Relaxed structures: WPt3

Films of WPt3 were cut with (0001) or (10-10) faces. Each has the bulk's composition, and bare surfaces. The in-plane lattice was held at the bulk's, and all atoms relaxed.

WPt3 (P63/mmc), relaxed in r2SCAN+D3(BJ)+SOC:
{"group": "P6_3/mmc", "cell": {"a": 5.502, "c": 4.596}, "sites": [["Pt", "6h", 0.1713, 0.3426, 0.25], ["W", "2d", "1/3", "2/3", 0.75]]}

The (0001) surface of WPt3 (P63/mmc), 9.2 Å film, relaxed in r2SCAN:
16
Lattice="5.526 0 0 -2.763 4.7856 0 0 0 19.8878" pbc="T T F"
Pt 0 1.62 6.48
Pt -1.36 3.976 6.48
Pt 1.36 3.976 6.48
W 2.763 1.595 6.617
W 0 3.19 8.67
Pt 1.428 0.824 8.834
Pt 4.098 0.824 8.834
Pt 2.763 3.137 8.834
Pt 0 1.649 11.054
Pt -1.335 3.961 11.054
Pt 1.335 3.961 11.054
W 2.763 1.595 11.218
W 0 3.19 13.271
Pt 1.403 0.81 13.408
Pt 4.123 0.81 13.408
Pt 2.763 3.166 13.408

The (0001) surface of WPt3 (P63/mmc), 9.2 Å film, relaxed in PBEsol:
16
Lattice="5.5058 0 0 -2.7529 4.7682 0 0 0 19.8878" pbc="T T F"
Pt 0 1.613 6.512
Pt -1.356 3.962 6.512
Pt 1.356 3.962 6.512
W 2.753 1.589 6.623
W 0 3.179 8.698
Pt 1.42 0.82 8.837
Pt 4.086 0.82 8.837
Pt 2.753 3.128 8.837
Pt 0 1.64 11.05
Pt -1.333 3.948 11.05
Pt 1.333 3.948 11.05
W 2.753 1.589 11.19
W 0 3.179 13.265
Pt 1.397 0.806 13.375
Pt 4.109 0.806 13.375
Pt 2.753 3.155 13.375

The (0001) surface of WPt3 (P63/mmc), 9.2 Å film, relaxed in r2SCAN+D3(BJ)+SOC:
16
Lattice="5.5015 0 0 -2.7508 4.7645 0 0 0 19.8878" pbc="T T F"
Pt 0 1.61 6.484
Pt -1.357 3.96 6.484
Pt 1.357 3.96 6.484
W 2.751 1.588 6.619
W 0 3.176 8.677
Pt 1.417 0.818 8.835
Pt 4.084 0.818 8.835
Pt 2.751 3.128 8.835
Pt 0 1.637 11.053
Pt -1.333 3.946 11.053
Pt 1.333 3.946 11.053
W 2.751 1.588 11.211
W 0 3.176 13.269
Pt 1.394 0.805 13.404
Pt 4.107 0.805 13.404
Pt 2.751 3.155 13.404

The (10-10) surface of WPt3 (P63/mmc), 9.5 Å film, relaxed in r2SCAN:
16
Lattice="5.526 0 0 0 4.6208 0 0 0 20.8997" pbc="T T F"
Pt 1.416 3.466 6.579
Pt 4.11 3.466 6.579
Pt 0 1.155 7.197
W 2.763 1.155 7.261
W 0 3.466 8.756
Pt 2.763 3.466 8.972
Pt 1.339 1.155 9.565
Pt 4.187 1.155 9.565
Pt 1.339 3.466 11.335
Pt 4.187 3.466 11.335
Pt 2.763 1.155 11.927
W 0 1.155 12.144
W 2.763 3.466 13.639
Pt 0 3.466 13.703
Pt 1.416 1.155 14.321
Pt 4.11 1.155 14.321

The (10-10) surface of WPt3 (P63/mmc), 9.5 Å film, relaxed in PBEsol:
16
Lattice="5.5058 0 0 0 4.5915 0 0 0 20.8997" pbc="T T F"
Pt 1.41 3.444 6.595
Pt 4.096 3.444 6.595
Pt 0 1.148 7.215
W 2.753 1.148 7.265
W 0 3.444 8.776
Pt 2.753 3.444 8.97
Pt 1.336 1.148 9.577
Pt 4.17 1.148 9.577
Pt 1.336 3.444 11.323
Pt 4.17 3.444 11.323
Pt 2.753 1.148 11.929
W 0 1.148 12.124
W 2.753 3.444 13.635
Pt 0 3.444 13.685
Pt 1.41 1.148 14.305
Pt 4.096 1.148 14.305

The (10-10) surface of WPt3 (P63/mmc), 9.5 Å film, relaxed in r2SCAN+D3(BJ)+SOC:
16
Lattice="5.5015 0 0 0 4.5964 0 0 0 20.8997" pbc="T T F"
Pt 1.406 3.447 6.58
Pt 4.096 3.447 6.58
Pt 0 1.149 7.207
W 2.751 1.149 7.249
W 0 3.447 8.771
Pt 2.751 3.447 8.969
Pt 1.336 1.149 9.574
Pt 4.166 1.149 9.574
Pt 1.336 3.447 11.326
Pt 4.166 3.447 11.326
Pt 2.751 1.149 11.93
W 0 1.149 12.128
Pt 0 3.447 13.693
W 2.751 3.447 13.651
Pt 1.406 1.149 14.32
Pt 4.096 1.149 14.32
